Relaxed structures: Pt3Ta2Se8

Biaxial strain was applied to Pt3Ta2Se8 in the (001) plane. Positive strain is tensile. Indices refer to the conventional cell of the ordered crystal (Pbam). The atoms and the rest of the lattice relaxed, so that the only stress is the imposed one.

Pt3Ta2Se8 (Pbam), relaxed in PBEsol (GPAW):
{"group": "Pbam", "cell": {"a": 10.852, "b": 15.03, "c": 3.555}, "sites": [["Pt", "2a", 0, 0, 0], ["Pt", "4g", 0.1391, 0.7216, 0], ["Se", "4g", 0.0329, 0.1599, 0], ["Se", "4g", 0.2255, 0.996, 0], ["Se", "4h", 0.0602, 0.6225, 0.5], ["Se", "4h", 0.236, 0.2919, 0.5], ["Ta", "4h", 0.2025, 0.1224, 0.5]]}

Pt3Ta2Se8 (Pbam), -1% biaxial strain in the (001) plane, relaxed in PBEsol (GPAW):
{"group": "Pbam", "cell": {"a": 10.743, "b": 14.879, "c": 3.563}, "sites": [["Pt", "2a", 0, 0, 0], ["Pt", "4g", 0.1318, 0.719, 0], ["Se", "4g", 0.0385, 0.1605, 0], ["Se", "4g", 0.2279, 0.9923, 0], ["Se", "4h", 0.0527, 0.6189, 0.5], ["Se", "4h", 0.2432, 0.2907, 0.5], ["Ta", "4h", 0.2078, 0.12, 0.5]]}

Pt3Ta2Se8 (Pbam), -2% biaxial strain in the (001) plane, relaxed in PBEsol (GPAW):
{"group": "Pbam", "cell": {"a": 10.635, "b": 14.728, "c": 3.573}, "sites": [["Pt", "2a", 0, 0, 0], ["Pt", "4g", 0.1253, 0.7167, 0], ["Se", "4g", 0.0437, 0.161, 0], ["Se", "4g", 0.2302, 0.9888, 0], ["Se", "4h", 0.0457, 0.6159, 0.5], ["Se", "4h", 0.2497, 0.2898, 0.5], ["Ta", "4h", 0.2125, 0.1177, 0.5]]}

Pt3Ta2Se8 (Pbam), -3% biaxial strain in the (001) plane, relaxed in PBEsol (GPAW):
{"group": "Pbam", "cell": {"a": 10.526, "b": 14.578, "c": 3.587}, "sites": [["Pt", "2a", 0, 0, 0], ["Pt", "4g", 0.1196, 0.7149, 0], ["Se", "4g", 0.0485, 0.1614, 0], ["Se", "4g", 0.2324, 0.9858, 0], ["Se", "4h", 0.0393, 0.6137, 0.5], ["Se", "4h", 0.2447, 0.7891, 0.5], ["Ta", "4h", 0.2167, 0.1157, 0.5]]}

Pt3Ta2Se8 (Pbam), -3% biaxial strain in the (001) plane, other dimensions held, relaxed in PBEsol (GPAW):
{"group": "Pbam", "cell": {"a": 10.526, "b": 14.578, "c": 3.555}, "sites": [["Pt", "2a", 0, 0, 0], ["Pt", "4g", 0.1189, 0.7149, 0], ["Se", "4g", 0.0485, 0.1613, 0], ["Se", "4g", 0.2324, 0.9852, 0], ["Se", "4h", 0.0381, 0.6129, 0.5], ["Se", "4h", 0.245, 0.7894, 0.5], ["Ta", "4h", 0.2174, 0.1156, 0.5]]}
